Relaxed structures: Nb3B2

In Nb3B2, one B atom in 12 was replaced by N or Ga. All runs used one cell of 30 atoms, in which the atoms and the lattice relaxed.

Nb3B2 (P4/mbm), relaxed in HSEsol:
{"group": "P4/mbm", "cell": {"a": 6.149, "c": 3.264}, "sites": [["B", "4g", 0.1062, 0.3938, 0], ["Nb", "2a", 0, 0, 0], ["Nb", "4h", 0.1785, 0.6785, 0.5]]}

N substituting for B in Nb3B2 (P4/mbm), 1 in 12, relaxed in r2SCAN:
{"group": "Amm2", "cell": {"a": 9.886, "b": 8.729, "c": 8.759}, "sites": [["B", "2a", 0, 0, 0.1092], ["B", "4c", 0.3335, 0, 0.1052], ["B", "4c", 0.3339, 0, 0.8938], ["B", "4d", 0, 0.1057, 0.4997], ["B", "8f", 0.3324, 0.1059, 0.4999], ["N", "2a", 0, 0, 0.9046], ["Nb", "2b", 0.5, 0, 0.3215], ["Nb", "2b", 0.5, 0, 0.6774], ["Nb", "4c", 0.1664, 0, 0.322], ["Nb", "4c", 0.1681, 0, 0.6762], ["Nb", "4d", 0, 0.2482, 0.7501], ["Nb", "4e", 0.5, 0.1782, 0], ["Nb", "8f", 0.1661, 0.1771, 0.9991], ["Nb", "8f", 0.333, 0.2499, 0.2493]]}

N substituting for B in Nb3B2 (P4/mbm), 1 in 12, relaxed in PBEsol:
{"group": "Amm2", "cell": {"a": 9.808, "b": 8.671, "c": 8.702}, "sites": [["B", "2a", 0, 0, 0.11], ["B", "4c", 0.3335, 0, 0.1057], ["B", "4c", 0.3341, 0, 0.8934], ["B", "4d", 0, 0.1061, 0.4996], ["B", "8f", 0.3322, 0.1064, 0.5], ["N", "2a", 0, 0, 0.9017], ["Nb", "2b", 0.5, 0, 0.3216], ["Nb", "2b", 0.5, 0, 0.6775], ["Nb", "4c", 0.1665, 0, 0.3221], ["Nb", "4c", 0.1675, 0, 0.677], ["Nb", "4d", 0, 0.2483, 0.7501], ["Nb", "4e", 0.5, 0.1783, 0], ["Nb", "8f", 0.1659, 0.1768, 0.9989], ["Nb", "8f", 0.333, 0.2499, 0.2494]]}

N substituting for B in Nb3B2 (P4/mbm), 1 in 12, relaxed in HSE06:
{"group": "Amm2", "cell": {"a": 9.847, "b": 8.688, "c": 8.72}, "sites": [["B", "2a", 0, 0, 0.1097], ["B", "4c", 0.3335, 0, 0.1059], ["B", "4c", 0.3341, 0, 0.8932], ["B", "4d", 0, 0.1063, 0.4997], ["B", "8f", 0.3323, 0.1065, 0.4999], ["N", "2a", 0, 0, 0.9031], ["Nb", "2b", 0.5, 0, 0.3216], ["Nb", "2b", 0.5, 0, 0.6771], ["Nb", "4c", 0.1664, 0, 0.3224], ["Nb", "4c", 0.1678, 0, 0.6765], ["Nb", "4d", 0, 0.2482, 0.7501], ["Nb", "4e", 0.5, 0.178, 0], ["Nb", "8f", 0.1658, 0.1766, 0.9989], ["Nb", "8f", 0.333, 0.25, 0.2493]]}

N substituting for B in Nb3B2 (P4/mbm), 1 in 12, relaxed in HSEsol:
{"group": "Amm2", "cell": {"a": 9.789, "b": 8.645, "c": 8.678}, "sites": [["B", "2a", 0, 0, 0.1104], ["B", "4c", 0.3334, 0, 0.1062], ["B", "4c", 0.3342, 0, 0.893], ["B", "4d", 0, 0.1065, 0.4997], ["B", "8f", 0.3322, 0.1068, 0.5], ["N", "2a", 0, 0, 0.9004], ["Nb", "2b", 0.5, 0, 0.3217], ["Nb", "2b", 0.5, 0, 0.6773], ["Nb", "4c", 0.1665, 0, 0.3225], ["Nb", "4c", 0.1674, 0, 0.6772], ["Nb", "4d", 0, 0.2481, 0.7501], ["Nb", "4e", 0.5, 0.1782, 0.0001], ["Nb", "8f", 0.1656, 0.1764, 0.9988], ["Nb", "8f", 0.3329, 0.25, 0.2494]]}

Ga substituting for B in Nb3B2 (P4/mbm), 1 in 12, relaxed in r2SCAN:
{"group": "Amm2", "cell": {"a": 9.944, "b": 8.87, "c": 8.864}, "sites": [["B", "2a", 0, 0, 0.1238], ["B", "4c", 0.3333, 0, 0.8949], ["B", "4c", 0.3348, 0, 0.1053], ["B", "4d", 0, 0.1055, 0.4996], ["B", "8f", 0.3361, 0.1056, 0.4992], ["Ga", "2a", 0, 0, 0.8874], ["Nb", "2b", 0.5, 0, 0.3207], ["Nb", "2b", 0.5, 0, 0.679], ["Nb", "4c", 0.1682, 0, 0.3218], ["Nb", "4c", 0.1724, 0, 0.6695], ["Nb", "4d", 0, 0.2438, 0.2468], ["Nb", "4e", 0.5, 0.1778, 0], ["Nb", "8f", 0.1727, 0.1848, 0.0037], ["Nb", "8f", 0.3348, 0.25, 0.2504]]}

Ga substituting for B in Nb3B2 (P4/mbm), 1 in 12, relaxed in PBEsol:
{"group": "Amm2", "cell": {"a": 9.862, "b": 8.813, "c": 8.808}, "sites": [["B", "2a", 0, 0, 0.1241], ["B", "4c", 0.3331, 0, 0.8943], ["B", "4c", 0.3348, 0, 0.1059], ["B", "4d", 0, 0.106, 0.4996], ["B", "8f", 0.3364, 0.106, 0.4991], ["Ga", "2a", 0, 0, 0.8871], ["Nb", "2b", 0.5, 0, 0.3204], ["Nb", "2b", 0.5, 0, 0.6792], ["Nb", "4c", 0.1683, 0, 0.3217], ["Nb", "4c", 0.1726, 0, 0.6695], ["Nb", "4d", 0, 0.2437, 0.2469], ["Nb", "4e", 0.5, 0.1779, 0.9999], ["Nb", "8f", 0.1727, 0.185, 0.0038], ["Nb", "8f", 0.3348, 0.25, 0.2505]]}

Ga substituting for B in Nb3B2 (P4/mbm), 1 in 12, relaxed in r2SCAN+SOC:
{"group": "Amm2", "cell": {"a": 9.943, "b": 8.87, "c": 8.864}, "sites": [["B", "2a", 0, 0, 0.1237], ["B", "4c", 0.3333, 0, 0.8949], ["B", "4c", 0.3348, 0, 0.1053], ["B", "4d", 0, 0.1056, 0.4996], ["B", "8f", 0.3361, 0.1056, 0.4992], ["Ga", "2a", 0, 0, 0.8874], ["Nb", "2b", 0.5, 0, 0.3207], ["Nb", "2b", 0.5, 0, 0.6789], ["Nb", "4c", 0.1682, 0, 0.3218], ["Nb", "4c", 0.1724, 0, 0.6695], ["Nb", "4d", 0, 0.2438, 0.2468], ["Nb", "4e", 0.5, 0.1778, 0], ["Nb", "8f", 0.1727, 0.1848, 0.0037], ["Nb", "8f", 0.3348, 0.25, 0.2504]]}

Ga substituting for B in Nb3B2 (P4/mbm), 1 in 12, relaxed in HSE06:
{"group": "Amm2", "cell": {"a": 9.914, "b": 8.833, "c": 8.823}, "sites": [["B", "2a", 0, 0, 0.1243], ["B", "4c", 0.3332, 0, 0.8944], ["B", "4c", 0.3349, 0, 0.1059], ["B", "4d", 0, 0.1062, 0.4996], ["B", "8f", 0.3361, 0.1062, 0.4992], ["Ga", "2a", 0, 0, 0.8871], ["Nb", "2b", 0.5, 0, 0.3211], ["Nb", "2b", 0.5, 0, 0.6785], ["Nb", "4c", 0.1681, 0, 0.3221], ["Nb", "4c", 0.1723, 0, 0.6691], ["Nb", "4d", 0, 0.2437, 0.2468], ["Nb", "4e", 0.5, 0.1776, 0], ["Nb", "8f", 0.1727, 0.1845, 0.0037], ["Nb", "8f", 0.3348, 0.25, 0.2504]]}

Ga substituting for B in Nb3B2 (P4/mbm), 1 in 12, relaxed in HSEsol:
{"group": "Amm2", "cell": {"a": 9.853, "b": 8.788, "c": 8.78}, "sites": [["B", "2a", 0, 0, 0.124], ["B", "4c", 0.3331, 0, 0.8941], ["B", "4c", 0.3349, 0, 0.1061], ["B", "4d", 0, 0.1065, 0.4997], ["B", "8f", 0.3362, 0.1064, 0.4992], ["Ga", "2a", 0, 0, 0.887], ["Nb", "2b", 0.5, 0, 0.3209], ["Nb", "2b", 0.5, 0, 0.6787], ["Nb", "4c", 0.1682, 0, 0.322], ["Nb", "4c", 0.1723, 0, 0.6694], ["Nb", "4d", 0, 0.2438, 0.2469], ["Nb", "4e", 0.5, 0.1777, 0], ["Nb", "8f", 0.1726, 0.1845, 0.0037], ["Nb", "8f", 0.3348, 0.25, 0.2504]]}
